Relaxed structures: Mn2SeTe

In Mn2SeTe, one Se atom in 9 was replaced by Cl, As or Sb. All runs used one cell of 36 atoms, in which the atoms and the lattice relaxed.

Mn2SeTe (P-6m2), spin-polarized, relaxed in PBEsol:
{"group": "P-6m2", "cell": {"a": 3.811, "c": 6.233}, "sites": [["Mn", "2h", "1/3", "2/3", 0.2295], ["Se", "1a", 0, 0, 0], ["Te", "1f", "2/3", "1/3", 0.5]]}

Sb substituting for Se in Mn2SeTe (P-6m2), 1 in 9, spin-polarized, relaxed in PBEsol:
{"group": "R3m", "cell": {"a": 11.475, "c": 18.506}, "sites": [["Mn", "9b", 0.1001, 0.55, 0.5889], ["Mn", "9b", 0.1011, 0.5506, 0.7428], ["Mn", "9b", 0.11, 0.22, 0.2557], ["Mn", "9b", 0.1101, 0.2201, 0.7446], ["Mn", "9b", 0.1101, 0.5551, 0.0769], ["Mn", "9b", 0.1106, 0.5553, 0.258], ["Sb", "3a", 0, 0, 0.9986], ["Se", "3a", 0, 0, 0.3336], ["Se", "3a", 0, 0, 0.6676], ["Se", "18c", 0.0009, 0.3366, 0], ["Te", "9b", 0.2199, 0.11, 0.1638], ["Te", "9b", 0.2206, 0.1103, 0.501], ["Te", "9b", 0.222, 0.4441, 0.5019]]}
